Relaxed structures from a DFT study of interstitial Na in InAs (F-43m)

They can include metastable forms and reference structures, such as a clean host or a free molecule. Learned potentials proposed many of the starting structures, and made any amorphous part.

A periodic cell (As27In27Na, charge +1), relaxed in r2SCAN+rVV10:
55
Lattice="9.1235 0 -9.1235 0 9.1235 -9.1235 9.1235 9.1235 0" pbc="T T T"
As 13.687 13.655 -16.753
As 10.644 10.627 -16.739
As 16.712 16.689 -16.74
In 12.144 9.105 -15.205
As 10.635 7.583 -13.69
As 7.591 10.62 -13.681
As 13.685 10.615 -13.711
As 10.583 13.63 -13.738
As 16.728 13.661 -13.708
As 13.705 16.743 -13.734
In 6.151 6.075 -12.169
In 9.126 9.106 -12.173
In 12.155 12.083 -12.18
Na 12.154 15.197 -12.176
As 10.637 4.551 -10.657
As 13.673 7.586 -10.654
As 16.713 10.628 -10.678
As 7.581 13.656 -10.65
As 7.607 7.605 -10.638
As 4.568 10.645 -10.64
As 10.627 10.618 -10.643
As 13.712 13.631 -10.616
As 10.6 16.753 -10.617
In 9.066 0.028 -9.094
In 6.115 2.989 -9.094
In 3.039 6.077 -9.053
In 9.127 6.071 -9.139
In 6.081 9.121 -9.126
In 12.164 9.11 -9.138
In 9.118 12.156 -9.136
As 7.591 4.569 -7.617
As 4.566 7.61 -7.597
As 10.622 7.607 -7.627
As 7.597 10.64 -7.617
As 13.658 10.634 -7.61
As 10.622 13.663 -7.603
In 12.149 6.065 -6.171
In 3.036 3.046 -6.081
In 9.065 2.987 -6.135
In 6.063 6.068 -6.085
In 9.11 9.122 -6.097
In 15.233 9.145 -6.133
In 6.078 12.153 -6.093
In 9.122 15.199 -6.085
As 4.551 4.552 -4.566
As 7.577 7.605 -4.593
As 10.618 10.648 -4.588
In 3.034 0.075 -3.052
In 6.068 3.034 -3.059
In 9.037 6.082 -3.051
In 3.035 6.074 -3.047
In 6.063 9.101 -3.049
In 9.122 12.164 -3.046
In 3.025 3.035 -0.017
In 6.069 6.067 -0.022

A periodic cell (As27In27Na, charge +1), relaxed in r2SCAN+rVV10:
55
Lattice="9.1235 0 -9.1235 0 9.1235 -9.1235 9.1235 9.1235 0" pbc="T T T"
In 12.141 12.157 -18.158
In 15.186 15.206 -18.218
In 18.228 18.237 -18.226
As 10.616 10.613 -16.69
As 13.676 13.683 -16.694
As 16.7 16.724 -16.704
In 12.158 9.102 -15.182
In 15.181 12.136 -15.185
In 9.104 12.157 -15.18
In 18.218 15.202 -15.187
As 10.606 7.599 -13.675
As 7.582 10.621 -13.674
As 13.659 10.627 -13.664
As 10.62 13.668 -13.665
As 16.686 13.68 -13.683
As 13.668 16.687 -13.683
In 15.184 9.105 -12.162
In 12.132 6.129 -12.137
In 9.097 9.115 -12.135
In 6.114 12.157 -12.141
In 12.143 12.155 -12.144
In 18.153 12.153 -12.144
In 15.184 15.191 -12.133
In 12.142 18.149 -12.143
As 10.685 4.466 -10.695
As 4.439 10.71 -10.715
As 7.573 7.592 -10.599
As 13.673 7.597 -10.618
As 10.618 10.633 -10.632
As 16.687 10.611 -10.617
As 7.585 13.687 -10.615
As 13.662 13.666 -10.624
As 10.61 16.687 -10.608
In 9.214 5.958 -9.224
In 5.923 9.243 -9.229
In 3.041 6.07 -9.094
In 12.132 9.115 -9.114
In 9.1 12.148 -9.11
In 15.182 12.157 -9.101
As 7.585 4.563 -7.587
As 4.578 7.582 -7.574
Na 7.569 7.603 -7.583
As 10.591 7.593 -7.593
As 7.581 10.606 -7.588
As 13.662 10.619 -7.597
As 10.603 13.686 -7.599
In 12.121 6.069 -6.071
In 15.174 9.116 -6.06
In 12.137 12.16 -6.128
In 5.961 5.937 -5.934
In 9.237 9.254 -5.939
As 7.59 7.591 -4.577
As 4.453 4.473 -4.466
As 10.717 10.717 -4.444
In 9.099 6.069 -3.033

A periodic cell (As64In64Na, charge +1), relaxed in r2SCAN+rVV10:
129
Lattice="-12.1647 0 12.1647 0 12.1647 12.1647 -12.1647 12.1647 0" pbc="T T T"
In -0.046 0.043 0.043
In -3.041 3.039 0.003
In -6.038 6.036 0.044
In -9.123 9.124 0.09
In -3.042 0.001 3.04
In -6.079 3.039 3.04
In -0.006 3.038 3.04
In -3.042 6.075 3.041
In -9.12 6.078 3.052
In -12.169 9.126 3.052
In -6.079 9.119 3.053
In -9.128 12.168 3.053
As -4.564 4.56 4.561
As -7.602 7.601 4.564
As -10.644 10.643 4.564
As -13.686 13.682 4.561
In -6.039 0.042 6.037
In -0.047 6.034 6.035
In -3.043 3.038 6.077
In -9.121 3.053 6.077
In -12.164 6.083 6.083
In -6.083 6.081 6.082
In -15.194 9.125 6.078
In -9.124 9.122 6.084
In -3.055 9.119 6.076
In -12.165 12.163 6.081
In -6.084 12.163 6.082
In -9.128 15.192 6.077
As -7.603 4.563 7.602
As -10.644 7.602 7.603
As -4.565 7.602 7.601
As -13.683 10.643 7.602
As -7.603 10.643 7.602
As -16.72 13.691 7.609
As -10.644 13.68 7.602
As -13.694 16.716 7.609
In -9.124 0.09 9.122
In -12.17 3.052 9.126
In -6.079 3.052 9.119
In -15.194 6.077 9.126
In -9.124 6.084 9.123
In -3.054 6.076 9.118
In -18.157 9.123 9.124
In -12.163 9.122 9.123
In -6.086 9.123 9.123
In -0.092 9.125 9.122
In -15.194 12.167 9.12
In -9.124 12.16 9.123
In -3.054 12.168 9.125
In -12.169 15.192 9.119
In -6.079 15.192 9.126
In -9.124 18.156 9.121
As -10.645 4.563 10.643
As -13.683 7.601 10.644
As -7.603 7.602 10.643
As -10.645 10.643 10.643
As -4.565 10.643 10.643
As -13.686 13.684 10.646
As -7.603 13.68 10.643
As -16.727 16.724 10.646
As -16.706 10.658 10.659
As -19.753 13.704 10.659
As -10.659 16.704 10.658
As -13.706 19.75 10.656
In -9.128 3.052 12.168
In -12.166 6.08 12.164
In -6.085 6.082 12.162
In -15.194 9.118 12.169
In -9.124 9.123 12.161
In -3.054 9.124 12.166
In -18.243 12.169 12.169
In -12.164 12.162 12.163
In -6.082 12.164 12.164
In -15.206 15.205 12.165
In -9.12 15.192 12.168
In -12.168 18.242 12.167
As -13.685 4.56 13.684
As -16.719 7.608 13.693
As -10.645 7.602 13.681
As -13.686 10.646 13.685
As -7.603 10.642 13.681
As -19.752 10.66 13.706
As -22.803 13.691 13.691
As -16.724 13.687 13.687
As -10.648 13.684 13.685
As -4.562 13.683 13.684
As -19.765 16.724 13.684
As -13.687 16.724 13.686
As -7.611 16.717 13.692
As -16.726 19.763 13.684
As -10.659 19.752 13.704
As -13.694 22.799 13.691
In -9.129 6.076 15.192
In -12.17 9.119 15.193
In -6.08 9.124 15.192
In -15.206 12.164 15.205
In -9.121 12.167 15.192
In -18.247 15.205 15.205
In -12.165 15.206 15.205
In -15.206 18.246 15.206
As -13.694 7.609 16.717
As -16.727 10.647 16.725
As -10.66 10.658 16.705
As -19.765 13.684 16.725
As -13.688 13.687 16.723
As -7.611 13.691 16.718
As -22.803 16.715 16.716
As -16.725 16.724 16.724
As -10.647 16.726 16.726
As -19.754 19.749 16.704
As -13.685 19.764 16.726
As -16.72 22.798 16.718
In -9.126 9.121 18.155
In -12.17 12.169 18.241
In -15.206 15.206 18.246
In -18.244 18.241 18.242
As -13.707 10.659 19.749
As -22.851 19.726 19.727
As -19.73 22.845 19.727
As -16.726 13.684 19.763
As -10.66 13.705 19.751
As -19.753 16.703 19.751
As -13.686 16.726 19.764
As -16.707 19.751 19.752
Na -21.289 21.288 21.287
As -13.693 13.691 22.8
As -16.719 16.717 22.8
As -19.729 19.726 22.848
As -22.849 22.847 22.847

A periodic cell (As27In27Na, charge +1), relaxed in HSE06:
55
Lattice="9.1235 0 -9.1235 0 9.1235 -9.1235 9.1235 9.1235 0" pbc="T T T"
As 13.687 13.655 -16.753
As 10.644 10.627 -16.739
As 16.712 16.689 -16.74
In 12.144 9.105 -15.205
As 10.635 7.583 -13.69
As 7.591 10.62 -13.681
As 13.685 10.615 -13.711
As 10.583 13.63 -13.738
As 16.728 13.661 -13.708
As 13.705 16.743 -13.734
In 6.151 6.075 -12.169
In 9.126 9.106 -12.173
In 12.155 12.083 -12.18
Na 12.154 15.197 -12.176
As 10.637 4.551 -10.657
As 13.673 7.586 -10.654
As 16.713 10.628 -10.678
As 7.581 13.656 -10.65
As 7.607 7.605 -10.638
As 4.568 10.645 -10.64
As 10.627 10.618 -10.643
As 13.712 13.631 -10.616
As 10.6 16.753 -10.617
In 9.066 0.028 -9.094
In 6.115 2.989 -9.094
In 3.039 6.077 -9.053
In 9.127 6.071 -9.139
In 6.081 9.121 -9.126
In 12.164 9.11 -9.138
In 9.118 12.156 -9.136
As 7.591 4.569 -7.617
As 4.566 7.61 -7.597
As 10.622 7.607 -7.627
As 7.597 10.64 -7.617
As 13.658 10.634 -7.61
As 10.622 13.663 -7.603
In 12.149 6.065 -6.171
In 3.036 3.046 -6.081
In 9.065 2.987 -6.135
In 6.063 6.068 -6.085
In 9.11 9.122 -6.097
In 15.233 9.145 -6.133
In 6.078 12.153 -6.093
In 9.122 15.199 -6.085
As 4.551 4.552 -4.566
As 7.577 7.605 -4.593
As 10.618 10.648 -4.588
In 3.034 0.075 -3.052
In 6.068 3.034 -3.059
In 9.037 6.082 -3.051
In 3.035 6.074 -3.047
In 6.063 9.101 -3.049
In 9.122 12.164 -3.046
In 3.025 3.035 -0.017
In 6.069 6.067 -0.022

A periodic cell (As27In27Na, net moment 1 μB), relaxed in HSE06:
55
Lattice="9.1235 0 -9.1235 0 9.1235 -9.1235 9.1235 9.1235 0" pbc="T T T"
As 13.687 13.655 -16.753
As 10.644 10.627 -16.739
As 16.712 16.689 -16.74
In 12.144 9.105 -15.205
As 10.635 7.583 -13.69
As 7.591 10.62 -13.681
As 13.685 10.615 -13.711
As 10.583 13.63 -13.738
As 16.728 13.661 -13.708
As 13.705 16.743 -13.734
In 6.151 6.075 -12.169
In 9.126 9.106 -12.173
In 12.155 12.083 -12.18
Na 12.154 15.197 -12.176
As 10.637 4.551 -10.657
As 13.673 7.586 -10.654
As 16.713 10.628 -10.678
As 7.581 13.656 -10.65
As 7.607 7.605 -10.638
As 4.568 10.645 -10.64
As 10.627 10.618 -10.643
As 13.712 13.631 -10.616
As 10.6 16.753 -10.617
In 9.066 0.028 -9.094
In 6.115 2.989 -9.094
In 3.039 6.077 -9.053
In 9.127 6.071 -9.139
In 6.081 9.121 -9.126
In 12.164 9.11 -9.138
In 9.118 12.156 -9.136
As 7.591 4.569 -7.617
As 4.566 7.61 -7.597
As 10.622 7.607 -7.627
As 7.597 10.64 -7.617
As 13.658 10.634 -7.61
As 10.622 13.663 -7.603
In 12.149 6.065 -6.171
In 3.036 3.046 -6.081
In 9.065 2.987 -6.135
In 6.063 6.068 -6.085
In 9.11 9.122 -6.097
In 15.233 9.145 -6.133
In 6.078 12.153 -6.093
In 9.122 15.199 -6.085
As 4.551 4.552 -4.566
As 7.577 7.605 -4.593
As 10.618 10.648 -4.588
In 3.034 0.075 -3.052
In 6.068 3.034 -3.059
In 9.037 6.082 -3.051
In 3.035 6.074 -3.047
In 6.063 9.101 -3.049
In 9.122 12.164 -3.046
In 3.025 3.035 -0.017
In 6.069 6.067 -0.022

A periodic cell (As27In27Na, charge +1), relaxed in DD-RSH-CAM:
55
Lattice="9.1235 0 -9.1235 0 9.1235 -9.1235 9.1235 9.1235 0" pbc="T T T"
As 13.687 13.655 -16.753
As 10.644 10.627 -16.739
As 16.712 16.689 -16.74
In 12.144 9.105 -15.205
As 10.635 7.583 -13.69
As 7.591 10.62 -13.681
As 13.685 10.615 -13.711
As 10.583 13.63 -13.738
As 16.728 13.661 -13.708
As 13.705 16.743 -13.734
In 6.151 6.075 -12.169
In 9.126 9.106 -12.173
In 12.155 12.083 -12.18
Na 12.154 15.197 -12.176
As 10.637 4.551 -10.657
As 13.673 7.586 -10.654
As 16.713 10.628 -10.678
As 7.581 13.656 -10.65
As 7.607 7.605 -10.638
As 4.568 10.645 -10.64
As 10.627 10.618 -10.643
As 13.712 13.631 -10.616
As 10.6 16.753 -10.617
In 9.066 0.028 -9.094
In 6.115 2.989 -9.094
In 3.039 6.077 -9.053
In 9.127 6.071 -9.139
In 6.081 9.121 -9.126
In 12.164 9.11 -9.138
In 9.118 12.156 -9.136
As 7.591 4.569 -7.617
As 4.566 7.61 -7.597
As 10.622 7.607 -7.627
As 7.597 10.64 -7.617
As 13.658 10.634 -7.61
As 10.622 13.663 -7.603
In 12.149 6.065 -6.171
In 3.036 3.046 -6.081
In 9.065 2.987 -6.135
In 6.063 6.068 -6.085
In 9.11 9.122 -6.097
In 15.233 9.145 -6.133
In 6.078 12.153 -6.093
In 9.122 15.199 -6.085
As 4.551 4.552 -4.566
As 7.577 7.605 -4.593
As 10.618 10.648 -4.588
In 3.034 0.075 -3.052
In 6.068 3.034 -3.059
In 9.037 6.082 -3.051
In 3.035 6.074 -3.047
In 6.063 9.101 -3.049
In 9.122 12.164 -3.046
In 3.025 3.035 -0.017
In 6.069 6.067 -0.022

A periodic cell (As27In27Na, net moment 1 μB), relaxed in DD-RSH-CAM:
55
Lattice="9.1235 0 -9.1235 0 9.1235 -9.1235 9.1235 9.1235 0" pbc="T T T"
As 13.687 13.655 -16.753
As 10.644 10.627 -16.739
As 16.712 16.689 -16.74
In 12.144 9.105 -15.205
As 10.635 7.583 -13.69
As 7.591 10.62 -13.681
As 13.685 10.615 -13.711
As 10.583 13.63 -13.738
As 16.728 13.661 -13.708
As 13.705 16.743 -13.734
In 6.151 6.075 -12.169
In 9.126 9.106 -12.173
In 12.155 12.083 -12.18
Na 12.154 15.197 -12.176
As 10.637 4.551 -10.657
As 13.673 7.586 -10.654
As 16.713 10.628 -10.678
As 7.581 13.656 -10.65
As 7.607 7.605 -10.638
As 4.568 10.645 -10.64
As 10.627 10.618 -10.643
As 13.712 13.631 -10.616
As 10.6 16.753 -10.617
In 9.066 0.028 -9.094
In 6.115 2.989 -9.094
In 3.039 6.077 -9.053
In 9.127 6.071 -9.139
In 6.081 9.121 -9.126
In 12.164 9.11 -9.138
In 9.118 12.156 -9.136
As 7.591 4.569 -7.617
As 4.566 7.61 -7.597
As 10.622 7.607 -7.627
As 7.597 10.64 -7.617
As 13.658 10.634 -7.61
As 10.622 13.663 -7.603
In 12.149 6.065 -6.171
In 3.036 3.046 -6.081
In 9.065 2.987 -6.135
In 6.063 6.068 -6.085
In 9.11 9.122 -6.097
In 15.233 9.145 -6.133
In 6.078 12.153 -6.093
In 9.122 15.199 -6.085
As 4.551 4.552 -4.566
As 7.577 7.605 -4.593
As 10.618 10.648 -4.588
In 3.034 0.075 -3.052
In 6.068 3.034 -3.059
In 9.037 6.082 -3.051
In 3.035 6.074 -3.047
In 6.063 9.101 -3.049
In 9.122 12.164 -3.046
In 3.025 3.035 -0.017
In 6.069 6.067 -0.022
